Orthorhombic LiPd4Au2Cd from first principles

LiPd4Au2Cd was modelled from LiPt4Au2Cd (Pmmm; itself made from Pt2CdZn by substitution) by replacing Pt by Pd.

The geometry is from LDA (VASP, 520 eV cutoff) under symmetry constraints. Values from the machine-learned potential PET-OMat-S follow a separate relaxation.

Computing times, on virtual CPUs of a shared server
Method | k-points | One run
LDA (VASP) | 14×7×5 | 2.3 min on 2 CPUs
rSCAN (VASP) | 14×7×5 | 1.8 min on 6 CPUs
PET-OMat-S | n/a | under 1 s on 1 CPU
One run is the wall time to compute the 8-atom cell from scratch, at fixed geometry with those k-points, plus any analysis of its bands, orbitals and charges, which differs between methods.

The density of states is a broadened average over interpolated bands, and can be 20% or more from the value at the Fermi level itself.

The crystal is orthorhombic (Pmmm). Its primitive cell in fractional coordinates:
a, b, c = 2.839, 5.603, 7.548 Å; α, β, γ = 90°, 90°, 90°
Li 0 0.5 0.5
Cd 0 0 0.5
Pd 0.5 0.256 0.2581
Pd 0.5 0.256 0.7419
Pd 0.5 0.744 0.2581
Pd 0.5 0.744 0.7419
Au 0 0 0
Au 0 0.5 0

Method | Formation energy (eV/atom) | Volume per atom (Å³) | Bulk modulus (GPa) | Density of states at E_F (states/eV per atom)
LDA | −0.245 | 15.00 | n/a | 0.41
PET-OMat-S | −0.265 | 16.25 | 113 | n/a

It has no band gap in LDA, and the states at the Fermi level are mainly Pd d.

At 0 K, PET-OMat-S finds no imaginary vibration in a supercell of 64 atoms.